Relaxed structures from a DFT study of Rh on Si's site in Si2ON2 (Cmc21)

They can include metastable forms and reference structures, such as a clean host or a free molecule. Learned potentials proposed many of the starting structures, and made any amorphous part.

A periodic cell (N32O16RhSi31, charge -1), relaxed in r2SCAN:
80
Lattice="8.8846 -5.5009 0 -8.8846 -5.5009 0 0 -5.5009 -9.712" pbc="T T T"
Si -2.995 -12.836 -9.683
Si -1.55 -10.143 -9.68
Si -2.862 -7.391 -9.694
O 4.424 -12.653 -9.59
O -4.56 -12.461 -9.516
Si 7.183 -10.049 -9.538
O 0.04 -9.895 -9.457
N 2.517 -14.513 -8.999
N 1.94 -11.769 -9.003
N 2.56 -9.014 -9.003
N 1.741 -6.361 -9.015
O -0.315 -15.098 -8.857
N -2.006 -11.635 -8.927
N 6.811 -11.614 -8.888
N -2.443 -8.883 -8.92
N 6.113 -8.853 -8.913
Si -6.036 -9.174 -7.356
Si 1.571 -11.902 -7.331
Si -1.578 -11.794 -7.267
Si -2.879 -9.055 -7.26
Si 2.827 -9.106 -7.309
Si 1.474 -6.361 -7.342
Si 5.929 -9.005 -7.216
Si -1.647 -6.269 -7.241
O -0.014 -12.154 -7.065
O -4.441 -9.439 -7.063
O -0.092 -6.622 -6.961
O 4.38 -9.344 -6.9
N 2.489 -13.153 -6.582
N -6.933 -10.399 -6.562
N 1.939 -10.386 -6.582
N 2.41 -7.608 -6.569
N -2.5 -13.007 -6.483
N -1.926 -10.278 -6.491
N 6.845 -10.269 -6.481
N -2.552 -7.539 -6.494
Si 1.613 -10.236 -4.897
Si -6.032 -7.527 -4.917
Si 2.884 -7.472 -4.92
Si 1.578 -4.764 -4.901
Si -1.527 -10.109 -4.825
Si -2.893 -7.392 -4.822
Si 6.049 -7.338 -4.806
Si -1.578 -4.632 -4.846
O 0.059 -9.821 -4.614
O -4.481 -7.157 -4.588
O 4.45 -7.067 -4.643
O 0.015 -4.409 -4.638
N 1.88 -11.805 -4.211
N 2.614 -9.015 -4.192
N -6.362 -9.041 -4.149
N 6.518 -8.824 -4.07
N 1.921 -6.275 -4.135
N -2.024 -6.112 -4.067
N -1.916 -11.594 -4.017
N -2.43 -8.868 -4.044
Si 3.014 -9.13 -2.511
Si -7.166 -6.37 -2.502
Si 1.541 -6.427 -2.467
Si 2.879 -3.686 -2.472
Si -2.856 -9.028 -2.377
Si -1.611 -6.288 -2.406
Si -2.712 -3.461 -2.406
Si 7.406 -6.191 -2.338
O -4.417 -9.46 -2.223
O 4.6 -9.134 -2.223
O -0.048 -6.687 -2.223
O 0.122 -11.86 -2.078
N 2.433 -10.528 -1.852
N -6.44 -7.716 -1.725
N 2.409 -7.699 -1.721
N 1.964 -4.93 -1.709
N -1.897 -10.204 -1.558
N -2.572 -7.494 -1.638
N 6.573 -7.493 -1.607
N -1.892 -4.764 -1.647
Rh 1.231 -10.194 -0.264
Si 2.845 -7.538 -0.057
Si 2.793 -1.958 -0.054
Si 1.608 -4.75 -0.031

A periodic cell (N32O16RhSi31, charge -1, atomic moments summing to 1.8 μB), relaxed in r2SCAN:
80
Lattice="8.8846 -5.5009 0 -8.8846 -5.5009 0 0 -5.5009 -9.712" pbc="T T T"
Si -2.995 -12.857 -9.695
Si -1.558 -10.155 -9.688
Si -2.838 -7.381 -9.701
O 4.484 -12.483 -9.575
Si 7.178 -10.067 -9.59
O -4.557 -12.463 -9.505
O 0.028 -9.881 -9.449
O -0.325 -14.984 -8.989
N 1.937 -11.748 -8.992
N 2.587 -9.039 -8.994
N -6.171 -8.915 -8.976
N 1.693 -6.449 -8.998
N -2 -11.656 -8.938
N 6.925 -11.638 -8.914
N -2.473 -8.895 -8.936
N 6.095 -8.892 -8.938
Si 1.575 -11.896 -7.319
Si -1.571 -11.814 -7.278
Si -5.96 -9.128 -7.331
Si -2.844 -9.057 -7.259
Si 2.841 -9.119 -7.298
Si 1.513 -6.374 -7.329
Si 5.93 -9.031 -7.234
Si -1.595 -6.277 -7.246
O -0.008 -12.184 -7.065
O -4.391 -9.432 -6.964
O 4.391 -9.388 -6.89
O -0.049 -6.598 -6.902
N 2.507 -13.125 -6.556
N -6.894 -10.377 -6.586
N 1.928 -10.378 -6.566
N 2.445 -7.615 -6.556
N -2.514 -13.025 -6.506
N -1.887 -10.288 -6.514
N 6.878 -10.274 -6.506
N -2.51 -7.54 -6.507
Si 1.612 -10.23 -4.88
Si -6.003 -7.499 -4.896
Si 2.876 -7.463 -4.904
Si 1.594 -4.735 -4.919
Si -1.562 -4.637 -4.857
Si -1.528 -10.136 -4.838
Si -2.861 -7.398 -4.834
Si 6.03 -7.368 -4.827
O 0.027 -4.373 -4.664
O 0.052 -9.856 -4.591
O -4.444 -7.142 -4.595
O 4.442 -7.088 -4.627
N 1.933 -11.773 -4.179
N 2.578 -8.99 -4.163
N -1.954 -11.617 -4.056
N -6.353 -9.016 -4.144
N -2.424 -8.885 -4.065
N 6.475 -8.862 -4.081
N 1.927 -6.243 -4.139
N -1.976 -6.13 -4.078
Si 2.969 -9.105 -2.485
Si -7.238 -6.395 -2.488
Si 1.568 -6.394 -2.463
Si 2.888 -3.662 -2.466
Si -2.848 -9.052 -2.401
Si -1.582 -6.311 -2.41
Si 7.366 -6.258 -2.386
Si -2.768 -3.516 -2.414
O 0.053 -12.088 -2.216
O -4.411 -9.46 -2.225
O 4.55 -9.308 -2.206
O -0.015 -6.697 -2.21
N 2.193 -10.446 -1.837
N -6.4 -7.678 -1.718
N 2.504 -7.622 -1.718
N 1.954 -4.891 -1.703
N -1.891 -4.788 -1.656
N -1.897 -10.255 -1.599
N -2.55 -7.522 -1.648
N 6.492 -7.528 -1.64
Rh 1.287 -10.117 -0.142
Si 2.926 -7.448 -0.04
Si 1.598 -4.736 -0.021
Si 2.791 -1.977 -0.03

A periodic cell (N32O16RhSi31, charge +1), relaxed in r2SCAN:
80
Lattice="8.8846 -5.5009 0 -8.8846 -5.5009 0 0 -5.5009 -9.712" pbc="T T T"
Si 7.106 -10.136 -9.709
O -4.494 -12.497 -9.508
O 4.496 -12.531 -9.521
O 0.007 -9.864 -9.453
O -0.284 -14.985 -9.374
N -1.957 -11.688 -8.96
N 1.96 -11.692 -8.962
N 6.954 -11.664 -8.96
N -2.484 -8.93 -8.957
N 2.508 -8.938 -8.964
N 6.183 -8.917 -8.958
N 1.878 -6.253 -8.97
N -6.185 -8.9 -8.935
Si -1.561 -11.836 -7.29
Si 1.575 -11.848 -7.288
Si -2.818 -9.076 -7.276
Si 2.844 -9.084 -7.278
Si 5.953 -9.055 -7.254
Si -1.585 -6.298 -7.279
Si 1.556 -6.334 -7.266
Si -5.935 -9.1 -7.223
O 0.007 -12.207 -7.069
O -4.379 -9.438 -6.979
O 4.4 -9.408 -6.963
O -0.016 -6.618 -7.019
N 2.529 -13.076 -6.539
N -2.516 -13.049 -6.529
N -6.923 -10.323 -6.546
N -1.879 -10.31 -6.535
N 1.914 -10.329 -6.54
N 6.917 -10.291 -6.54
N -2.495 -7.552 -6.537
N 2.482 -7.572 -6.533
Si -1.546 -10.161 -4.855
Si 1.578 -10.177 -4.86
Si -5.995 -7.435 -4.861
Si -2.859 -7.41 -4.863
Si 2.881 -7.415 -4.867
Si 6.021 -7.4 -4.852
Si -1.575 -4.657 -4.868
Si 1.567 -4.681 -4.868
O 0.02 -9.838 -4.569
O -4.432 -7.103 -4.602
O 4.446 -7.074 -4.606
O 0.002 -4.341 -4.642
N -1.93 -11.667 -4.099
N 1.948 -11.7 -4.12
N -6.384 -8.949 -4.123
N -2.483 -8.92 -4.113
N 2.532 -8.94 -4.126
N 6.406 -8.911 -4.108
N -1.944 -6.165 -4.109
N 1.935 -6.192 -4.11
Si -2.894 -9.058 -2.454
Si 2.942 -9.06 -2.47
Si -7.297 -6.385 -2.459
Si 2.86 -3.623 -2.454
Si 1.549 -6.354 -2.442
Si -1.58 -6.331 -2.436
Si 7.316 -6.3 -2.428
Si -2.813 -3.564 -2.435
O 0.013 -12.053 -2.15
O -4.455 -9.423 -2.212
O 4.495 -9.355 -2.177
O -0.014 -6.697 -2.191
N 2.099 -10.392 -1.746
N -1.999 -10.307 -1.674
N -6.416 -7.627 -1.697
N -2.535 -7.554 -1.681
N 2.481 -7.6 -1.672
N 6.45 -7.569 -1.672
N 1.94 -4.854 -1.681
N -1.918 -4.818 -1.677
Rh 1.418 -10.034 -0.006
Si -2.93 -7.379 -0.014
Si 2.936 -7.36 -0.034
Si -1.565 -4.681 -0.002
Si 1.572 -4.683 -0.009
Si -2.823 -1.925 -0.011
Si 2.859 -1.944 -0.043

A periodic cell (N32O16RhSi31, charge +3), relaxed in r2SCAN:
80
Lattice="8.8846 -5.5009 0 -8.8846 -5.5009 0 0 -5.5009 -9.712" pbc="T T T"
O 4.426 -12.457 -9.64
Si 1.488 -10.1 -9.619
O -0.051 -9.716 -9.617
O -4.446 -12.489 -9.48
O -0.225 -14.836 -9.438
N -2.636 -14.379 -8.966
N -1.927 -11.626 -8.976
N 6.92 -11.605 -8.986
N -2.556 -8.869 -8.974
N 1.916 -11.631 -8.935
N 2.44 -8.856 -8.901
N -6.723 -11.466 -8.801
N -6.046 -10.243 -8.776
Si 1.591 -11.929 -7.277
Si -1.538 -11.797 -7.3
Si -2.813 -9.051 -7.279
Si 5.989 -9.015 -7.268
Si -1.627 -6.271 -7.309
Si 2.861 -9.122 -7.234
O -0.051 -6.7 -7.181
O 0.017 -12.227 -7.066
Si -5.922 -9.337 -7.12
Si 1.499 -6.381 -7.14
O 4.431 -9.397 -7.011
O -4.349 -9.504 -6.916
N -2.536 -12.992 -6.551
N -1.812 -10.254 -6.565
N 6.967 -10.252 -6.552
N -6.38 -7.746 -6.606
N -2.536 -7.513 -6.557
N 1.978 -10.415 -6.523
N 2.455 -7.615 -6.493
N 1.902 -4.92 -6.375
Si 1.603 -10.242 -4.859
Si -1.508 -10.133 -4.873
Si -6.015 -7.548 -4.888
Si -2.883 -7.407 -4.88
Si 6.003 -7.345 -4.873
Si -1.625 -4.625 -4.86
Si 2.888 -7.441 -4.841
Si 1.493 -4.732 -4.735
O 0.065 -9.848 -4.556
O -4.473 -7.187 -4.624
O 4.423 -7.007 -4.594
O -0.051 -4.356 -4.507
N 1.925 -11.806 -4.16
N -1.923 -11.633 -4.123
N 2.577 -8.987 -4.149
N -2.44 -8.892 -4.127
N 6.343 -8.871 -4.133
N -2.024 -6.131 -4.122
N -6.399 -9.03 -4.027
N 1.865 -6.28 -4.05
Si 2.94 -9.103 -2.507
Si -2.813 -9.04 -2.464
Si -7.329 -6.506 -2.503
Si -1.694 -6.262 -2.451
Si 7.328 -6.281 -2.456
Si -2.859 -3.498 -2.458
Si 1.416 -6.479 -2.443
Si 2.964 -3.694 -2.389
O 0.001 -12.172 -2.17
O -4.365 -9.463 -2.172
O 4.463 -9.295 -2.125
O -0.121 -6.563 -2.127
N 2.043 -10.441 -1.885
N -1.885 -10.266 -1.696
N -2.559 -7.524 -1.69
N 6.4 -7.505 -1.703
N -2.015 -4.765 -1.695
N -6.438 -7.705 -1.632
N 2.296 -7.742 -1.592
N 2.224 -5.117 -1.489
Si 2.97 -6.627 -0.443
Rh 1.478 -9.837 -0.239
Si -2.87 -7.351 -0.014
Si -1.639 -4.612 -0.038
Si 7.195 -4.58 -0.011
Si -2.854 -1.859 -0.046
Si 2.932 -1.933 -0.007

A periodic cell (N32O16RhSi31, charge +3, atomic moments summing to 1.5 μB), relaxed in r2SCAN:
80
Lattice="8.8846 -5.5009 0 -8.8846 -5.5009 0 0 -5.5009 -9.712" pbc="T T T"
Rh 1.462 -15.559 -9.685
Si -1.563 -10.193 -9.71
O -4.464 -12.524 -9.493
O 4.501 -12.546 -9.514
O 0.002 -9.868 -9.454
O -0.252 -15.028 -9.44
N -6.935 -11.732 -8.955
N -1.942 -11.701 -8.954
N 1.966 -11.693 -8.958
N 6.957 -11.686 -8.965
N -2.485 -8.948 -8.952
N 2.494 -8.936 -8.96
N 6.225 -8.933 -8.956
N -6.184 -8.894 -8.923
Si -1.55 -11.851 -7.285
Si 1.579 -11.843 -7.284
Si -2.824 -9.091 -7.273
Si 2.848 -9.09 -7.275
Si 5.963 -9.075 -7.258
Si -1.587 -6.317 -7.286
Si -5.939 -9.091 -7.196
Si 1.555 -6.34 -7.236
O 0.015 -12.2 -7.055
O -0.012 -6.63 -7.059
O -4.388 -9.44 -6.98
O 4.406 -9.4 -6.979
N -2.496 -13.073 -6.522
N 2.523 -13.071 -6.527
N -6.934 -10.319 -6.543
N -1.898 -10.332 -6.528
N 1.922 -10.329 -6.533
N 6.915 -10.313 -6.537
N -2.485 -7.57 -6.534
N 2.487 -7.574 -6.53
Si -1.548 -10.179 -4.852
Si 1.571 -10.174 -4.862
Si -5.996 -7.428 -4.853
Si -2.866 -7.426 -4.866
Si 2.883 -7.414 -4.863
Si -1.576 -4.675 -4.867
Si 1.563 -4.676 -4.858
Si 6.02 -7.421 -4.848
O 0.013 -9.855 -4.567
O -4.432 -7.117 -4.595
O 4.449 -7.102 -4.605
O -0.005 -4.366 -4.632
N -1.933 -11.689 -4.099
N 1.955 -11.688 -4.107
N -6.401 -8.937 -4.114
N -2.483 -8.935 -4.112
N 2.509 -8.934 -4.117
N 6.401 -8.937 -4.101
N -1.955 -6.184 -4.104
N 1.951 -6.184 -4.107
Si -2.897 -9.075 -2.452
Si 2.941 -9.038 -2.475
Si -7.32 -6.413 -2.466
Si 2.859 -3.622 -2.451
Si -1.573 -6.347 -2.43
Si 1.552 -6.344 -2.442
Si 7.304 -6.326 -2.429
Si -2.829 -3.591 -2.427
O -4.458 -9.412 -2.205
O 4.474 -9.391 -2.17
O -0.007 -6.692 -2.202
O 0.002 -12.066 -2.137
N 2.055 -10.377 -1.73
N -2.012 -10.33 -1.679
N -6.405 -7.613 -1.689
N -2.511 -7.578 -1.675
N 2.474 -7.598 -1.667
N 6.438 -7.592 -1.674
N -1.935 -4.841 -1.671
N 1.942 -4.848 -1.675
Si -2.899 -7.397 -0.007
Si 2.945 -7.346 -0.036
Si 1.562 -4.686 -0.007
Si 7.108 -4.665 -0.006
Si 2.904 -1.973 -0.046
Si -2.823 -1.945 -0.01

A periodic cell (N32O16RhSi31, charge -3), relaxed in r2SCAN:
80
Lattice="8.8846 -5.5009 0 -8.8846 -5.5009 0 0 -5.5009 -9.712" pbc="T T T"
Si -2.908 -12.954 -9.703
Si -1.618 -10.161 -9.706
O 4.44 -12.446 -9.588
Si 7.55 -10.239 -9.588
O -4.493 -12.618 -9.478
O -0.029 -9.856 -9.49
N -2.464 -14.439 -8.973
N 2.666 -14.386 -8.957
N -1.987 -11.677 -8.96
N 1.91 -11.696 -8.991
N 6.919 -11.743 -8.959
N 2.514 -8.983 -9.002
N -2.56 -8.933 -8.973
N 1.708 -6.372 -8.981
O 8.525 -10.171 -8.113
Si -1.583 -11.805 -7.294
Si 1.58 -11.841 -7.312
Si -5.974 -9.071 -7.343
Si 2.865 -9.062 -7.326
Si 6.03 -9.074 -7.3
Si -2.842 -8.996 -7.269
Si 1.519 -6.309 -7.314
Si -1.375 -6.148 -7.346
O -0.008 -12.116 -7.06
O 4.44 -9.348 -7.098
O -4.397 -9.33 -6.932
O 0.039 -6.749 -6.751
N 1.966 -10.323 -6.562
N 2.519 -7.557 -6.572
N -2.485 -13.053 -6.529
N 2.476 -13.076 -6.536
N -6.848 -10.339 -6.539
N -1.932 -10.29 -6.543
N -2.406 -7.509 -6.55
N 6.776 -10.34 -6.433
Si -1.557 -10.151 -4.868
Si 1.612 -10.186 -4.879
Si -5.994 -7.441 -4.89
Si -2.821 -7.398 -4.902
Si 2.871 -7.418 -4.906
Si 6.021 -7.401 -4.86
Si 1.592 -4.678 -4.906
Si -1.591 -4.663 -4.845
O -4.414 -7.126 -4.653
O 0.005 -4.353 -4.67
O 0.028 -9.874 -4.647
O 4.445 -7.082 -4.634
N 1.977 -11.703 -4.159
N 2.528 -8.923 -4.153
N -1.978 -11.642 -4.106
N -6.379 -8.944 -4.119
N -2.445 -8.9 -4.094
N 6.414 -8.895 -4.082
N -1.955 -6.158 -4.067
N 1.944 -6.185 -4.123
Si -7.328 -6.321 -2.47
Si 1.58 -6.329 -2.45
O -0.007 -12.286 -2.38
Si -2.825 -9.093 -2.411
Si 2.841 -9.081 -2.446
Si -1.59 -6.321 -2.411
Si 7.328 -6.311 -2.427
Si -2.878 -3.551 -2.426
Si 2.88 -3.571 -2.447
O -4.423 -9.403 -2.22
O 4.437 -9.383 -2.217
O -0.006 -6.626 -2.184
N 1.876 -10.305 -1.855
N -1.893 -10.315 -1.651
N -6.39 -7.569 -1.709
N -2.508 -7.561 -1.664
N 2.498 -7.556 -1.707
N 6.392 -7.557 -1.681
N -1.969 -4.808 -1.669
N 1.936 -4.812 -1.701
Rh 0.899 -10.148 -0.096
Si 2.886 -7.448 -0.009
Si 1.556 -4.688 -0.022
Si -2.899 -1.895 -0.011
Si 2.784 -1.915 -0.015

A periodic cell (N32O16RhSi31, charge -3, atomic moments summing to 1.6 μB), relaxed in r2SCAN:
80
Lattice="8.8846 -5.5009 0 -8.8846 -5.5009 0 0 -5.5009 -9.712" pbc="T T T"
Si 7.489 -10.157 -9.589
O -4.462 -12.601 -9.51
O 4.404 -12.577 -9.516
O -0.001 -9.846 -9.497
N -2.499 -14.404 -8.961
N -1.965 -11.662 -8.964
N 1.905 -11.707 -8.989
N 6.893 -11.708 -8.994
N 2.542 -8.993 -8.996
N -2.516 -8.921 -8.98
N 2.5 -14.426 -8.949
N 1.863 -6.335 -8.927
O 8.477 -10.164 -8.13
Si -1.357 -6.111 -7.386
Si 1.574 -11.855 -7.31
Si -1.586 -11.794 -7.293
Si -6.009 -9.099 -7.344
Si 2.871 -9.079 -7.313
Si 6.022 -9.06 -7.286
Si -2.838 -8.981 -7.286
Si 1.571 -6.343 -7.297
O 4.442 -9.36 -7.07
O -0.014 -12.117 -7.047
O -4.409 -9.321 -7.021
O 0.052 -6.756 -6.82
N 1.97 -10.342 -6.56
N -2.406 -7.492 -6.569
N 2.468 -13.097 -6.541
N -2.495 -13.037 -6.526
N -6.844 -10.363 -6.513
N -1.941 -10.28 -6.544
N 2.525 -7.59 -6.535
N 6.779 -10.33 -6.433
Si 1.613 -10.193 -4.876
Si -1.552 -10.139 -4.872
Si -6.001 -7.454 -4.895
Si -2.823 -7.386 -4.922
Si 2.887 -7.434 -4.884
Si 6.029 -7.39 -4.853
Si 1.592 -4.695 -4.888
Si -1.593 -4.659 -4.847
O 0.034 -9.853 -4.655
O -4.421 -7.125 -4.669
O 0.006 -4.363 -4.661
O 4.455 -7.07 -4.61
N 1.95 -11.727 -4.165
N 2.554 -8.946 -4.154
N -1.954 -11.637 -4.107
N -6.381 -8.953 -4.114
N -2.449 -8.89 -4.11
N 6.417 -8.888 -4.082
N -1.958 -6.153 -4.073
N 1.948 -6.202 -4.112
Si -7.326 -6.331 -2.472
Si -2.828 -9.073 -2.427
Si 2.843 -9.101 -2.449
Si -1.579 -6.312 -2.421
Si 1.588 -6.338 -2.442
Si 7.308 -6.294 -2.416
Si 2.879 -3.57 -2.443
Si -2.881 -3.55 -2.426
O -0.019 -12.246 -2.292
O -4.423 -9.377 -2.228
O 4.439 -9.404 -2.206
O 0.001 -6.614 -2.189
N 1.865 -10.309 -1.887
N -1.933 -10.303 -1.66
N -6.397 -7.577 -1.697
N -2.491 -7.551 -1.672
N 2.501 -7.572 -1.707
N 6.358 -7.544 -1.69
N -1.95 -4.796 -1.675
N 1.958 -4.824 -1.696
Rh 0.889 -10.149 -0.104
Si 2.832 -7.492 -0.005
Si -2.888 -7.425 -0.003
Si 1.58 -4.693 -0.019
Si -1.588 -4.649 -0.003
Si -2.91 -1.898 -0.012
Si 2.825 -1.919 -0.004

A periodic cell (N32O16RhSi31, charge -2, atomic moments summing to 0.8 μB), relaxed in r2SCAN:
80
Lattice="8.8846 -5.5009 0 -8.8846 -5.5009 0 0 -5.5009 -9.712" pbc="T T T"
Si -2.976 -12.879 -9.684
Si -1.566 -10.152 -9.685
Si -2.865 -7.381 -9.689
O 4.445 -12.555 -9.545
O -4.538 -12.488 -9.487
Si 7.357 -10.083 -9.51
O 0.022 -9.869 -9.472
N 2.554 -14.436 -8.995
N 1.929 -11.729 -9.005
N 2.563 -9.004 -9.011
N 1.7 -6.393 -9.014
N -1.989 -11.657 -8.936
N 6.901 -11.657 -8.899
N -2.478 -8.901 -8.933
N 6.167 -8.901 -8.949
O -0.32 -15.122 -8.526
Si -6.027 -9.123 -7.377
Si 1.486 -6.333 -7.355
Si 1.581 -11.875 -7.33
Si -1.573 -11.811 -7.273
Si -2.878 -9.061 -7.263
Si 2.833 -9.082 -7.319
Si 5.953 -9.039 -7.251
Si -1.605 -6.28 -7.239
O -0.004 -12.131 -7.052
O -4.437 -9.412 -7.03
O 4.391 -9.339 -6.949
O -0.061 -6.614 -6.894
N 2.497 -13.115 -6.572
N -6.908 -10.368 -6.57
N 1.945 -10.356 -6.582
N 2.431 -7.583 -6.576
N -2.487 -13.039 -6.498
N -1.937 -10.298 -6.503
N 6.808 -10.31 -6.463
N -2.51 -7.56 -6.493
Si 1.62 -10.22 -4.894
Si -6.008 -7.499 -4.916
Si 2.868 -7.444 -4.925
Si 1.582 -4.723 -4.918
Si -1.536 -10.139 -4.835
Si -2.86 -7.41 -4.823
Si 6.028 -7.368 -4.826
Si -1.585 -4.642 -4.843
O 4.438 -7.067 -4.655
O 0.009 -4.37 -4.658
O 0.049 -9.857 -4.629
O -4.445 -7.154 -4.602
N 1.932 -11.771 -4.213
N 2.581 -8.972 -4.188
N -6.353 -9.009 -4.144
N 6.459 -8.859 -4.068
N 1.92 -6.232 -4.14
N -1.981 -6.137 -4.062
N -1.964 -11.614 -4.043
N -2.415 -8.889 -4.043
Si 2.933 -9.109 -2.492
Si -7.237 -6.379 -2.513
Si 1.574 -6.376 -2.464
Si 2.911 -3.641 -2.467
Si -2.811 -9.067 -2.366
Si -1.587 -6.302 -2.398
Si 7.385 -6.264 -2.372
Si -2.796 -3.506 -2.403
O 0.055 -12.187 -2.273
O -4.388 -9.467 -2.216
O 4.524 -9.3 -2.209
O -0.014 -6.662 -2.196
N 2.123 -10.422 -1.903
N -6.366 -7.649 -1.733
N 2.495 -7.609 -1.73
N 1.961 -4.867 -1.712
N -1.914 -4.781 -1.651
N -1.819 -10.248 -1.572
N -2.535 -7.523 -1.638
N 6.466 -7.514 -1.631
Rh 1.053 -10.162 -0.228
Si 2.872 -7.491 -0.036
Si 1.598 -4.716 -0.032
Si 2.787 -1.931 -0.038

A periodic cell (N32O16RhSi31, charge -2, atomic moments summing to 2.7 μB), relaxed in r2SCAN:
80
Lattice="8.8846 -5.5009 0 -8.8846 -5.5009 0 0 -5.5009 -9.712" pbc="T T T"
Rh 1.271 -15.542 -9.705
Si -3.015 -12.882 -9.707
Si -1.572 -10.172 -9.692
Si -2.822 -7.364 -9.705
O 4.521 -12.4 -9.568
Si 7.144 -10.032 -9.64
O -4.56 -12.444 -9.538
O 0.017 -9.908 -9.443
O -0.467 -14.723 -9.163
N 1.95 -11.759 -8.976
N 2.586 -9.046 -8.979
N 5.966 -8.935 -8.962
N -2.009 -11.679 -8.947
N 6.984 -11.626 -8.938
N -5.994 -8.912 -8.942
N -2.476 -8.895 -8.938
N 1.741 -6.456 -8.939
Si 1.579 -11.905 -7.305
Si -1.568 -11.838 -7.291
Si -5.902 -9.121 -7.305
Si -2.822 -9.059 -7.254
Si 2.821 -9.117 -7.277
Si 5.892 -9.051 -7.255
Si 1.545 -6.362 -7.311
Si -1.566 -6.264 -7.263
O -0.008 -12.209 -7.066
O -4.347 -9.427 -6.861
O -0.028 -6.557 -6.877
O 4.367 -9.401 -6.846
N -6.852 -10.369 -6.556
N 1.906 -10.379 -6.553
N 2.512 -13.125 -6.54
N -2.526 -13.044 -6.525
N -1.862 -10.302 -6.533
N 6.866 -10.274 -6.518
N 2.437 -7.62 -6.523
N -2.479 -7.534 -6.521
Si 1.606 -10.227 -4.857
Si -6.016 -7.49 -4.881
Si 2.87 -7.461 -4.882
Si -2.862 -7.404 -4.851
Si 1.598 -4.727 -4.905
Si -1.572 -4.646 -4.865
Si -1.53 -10.154 -4.849
Si 6.016 -7.389 -4.845
O 0.019 -4.374 -4.678
O 0.039 -9.854 -4.588
O -4.443 -7.14 -4.607
O 4.439 -7.079 -4.628
N 1.916 -11.777 -4.178
N 2.571 -8.979 -4.16
N -1.963 -11.639 -4.084
N -6.376 -8.999 -4.122
N -2.445 -8.901 -4.093
N 6.442 -8.885 -4.086
N 1.933 -6.23 -4.115
N -1.97 -6.144 -4.084
Si 2.903 -9.122 -2.462
Si -7.293 -6.362 -2.474
Si -2.87 -9.066 -2.428
Si 1.585 -6.387 -2.437
Si -1.579 -6.327 -2.411
Si 7.337 -6.292 -2.408
Si 2.857 -3.626 -2.446
Si -2.823 -3.547 -2.415
O 0.004 -12.19 -2.259
O -4.439 -9.433 -2.236
O 4.5 -9.369 -2.207
O -0.007 -6.684 -2.205
N 1.992 -10.373 -1.909
N -6.421 -7.643 -1.702
N 2.542 -7.597 -1.699
N 6.448 -7.554 -1.656
N -2.544 -7.547 -1.659
N 1.944 -4.874 -1.684
N -1.916 -4.806 -1.659
N -1.954 -10.293 -1.641
Si 2.977 -7.45 -0.014
Si 1.601 -4.744 0
Si 2.779 -1.964 -0.01

A periodic cell (N32O16RhSi31, atomic moments summing to 0.9 μB), relaxed in r2SCAN:
80
Lattice="8.8846 -5.5009 0 -8.8846 -5.5009 0 0 -5.5009 -9.712" pbc="T T T"
Si -2.962 -12.846 -9.71
Si -1.546 -10.152 -9.7
Si -2.844 -7.397 -9.706
Si 7.14 -10.068 -9.626
O 4.458 -12.585 -9.524
O -4.522 -12.444 -9.526
O 0.036 -9.861 -9.461
O -0.317 -14.967 -9.09
N 2.612 -14.448 -8.962
N 1.945 -11.726 -8.986
N 2.554 -8.975 -8.987
N 1.81 -6.323 -8.995
N -1.971 -11.655 -8.948
N 6.902 -11.627 -8.933
N -2.452 -8.896 -8.942
N 6.109 -8.881 -8.945
Si 1.571 -11.874 -7.312
Si -1.569 -11.809 -7.281
Si -5.976 -9.129 -7.293
Si -2.839 -9.056 -7.272
Si 2.842 -9.099 -7.292
Si 1.529 -6.35 -7.301
Si -1.607 -6.275 -7.265
Si 5.935 -9.025 -7.24
O -0.005 -12.181 -7.059
O -4.4 -9.424 -7.021
O -0.044 -6.61 -6.994
O 4.393 -9.388 -6.911
N 2.513 -13.109 -6.563
N -6.912 -10.362 -6.557
N 1.922 -10.355 -6.565
N 2.454 -7.593 -6.551
N -2.517 -13.02 -6.513
N -1.896 -10.287 -6.518
N 6.897 -10.267 -6.522
N -2.512 -7.536 -6.519
Si 1.596 -10.209 -4.883
Si -6.002 -7.478 -4.894
Si 2.881 -7.447 -4.891
Si 1.583 -4.718 -4.888
Si -1.567 -4.632 -4.862
Si -1.537 -10.131 -4.844
Si -2.865 -7.39 -4.846
Si 6.03 -7.366 -4.833
O 0.04 -9.837 -4.589
O -4.446 -7.117 -4.603
O 4.444 -7.077 -4.62
O 0.019 -4.36 -4.648
N 1.922 -11.754 -4.175
N 2.567 -8.979 -4.157
N -1.939 -11.621 -4.064
N -6.355 -8.995 -4.141
N -2.446 -8.884 -4.083
N 6.458 -8.863 -4.09
N 1.93 -6.231 -4.125
N -1.97 -6.129 -4.093
Si 2.966 -9.1 -2.488
Si -7.251 -6.395 -2.493
Si 1.558 -6.383 -2.455
Si 2.89 -3.653 -2.468
Si -2.856 -9.037 -2.42
Si -1.583 -6.301 -2.424
Si 7.351 -6.253 -2.392
Si -2.777 -3.516 -2.422
O 0.048 -12.044 -2.155
O -4.416 -9.443 -2.215
O 4.539 -9.308 -2.2
O -0.018 -6.683 -2.203
N 2.197 -10.45 -1.809
N -6.404 -7.665 -1.72
N 2.467 -7.639 -1.699
N -2.541 -7.517 -1.662
N 1.967 -4.885 -1.697
N -1.894 -4.781 -1.665
N -1.915 -10.248 -1.621
N 6.469 -7.521 -1.649
Rh 1.319 -10.121 -0.104
Si 2.841 -1.95 -0.055
Si 2.892 -7.447 -0.04
Si 1.6 -4.711 -0.023
